Relaxed structures: Np3Se4

One point defect at a time was put into Np3Se4: Np vacancy; Kr interstitial. The perfect cell has 28 atoms. In each cell the atoms and the lattice relaxed.

Np3Se4 (I-43d), spin-polarized, relaxed in PBEsol (our DFT code):
{"group": "I-43d", "cell": {"a": 8.545}, "sites": [["Np", "12b", 0, 0.25, 0.875], ["Se", "16c", 0.076, 0.424, 0.576]]}

Np3Se4 (I-43d), spin-polarized, relaxed in r2SCAN (VASP):
{"group": "I-43d", "cell": {"a": 8.851}, "sites": [["Np", "12b", 0, 0.25, 0.875], ["Se", "16c", 0.0742, 0.4258, 0.5742]]}

A neutral Np vacancy in Np3Se4 (I-43d), 28-atom cell, spin-polarized, relaxed in PBEsol (our DFT code):
{"group": "P-4", "cell": {"a": 8.502, "c": 8.53}, "sites": [["Np", "1a", 0, 0, 0], ["Np", "2g", 0, 0.5, 0.7515], ["Np", "4h", 0.1282, 0.744, 0.3772], ["Np", "4h", 0.2529, 0.3766, 0.1346], ["Se", "4h", 0.0737, 0.674, 0.0492], ["Se", "4h", 0.0753, 0.8274, 0.6999], ["Se", "4h", 0.1746, 0.422, 0.458], ["Se", "4h", 0.3217, 0.4208, 0.8091]]}
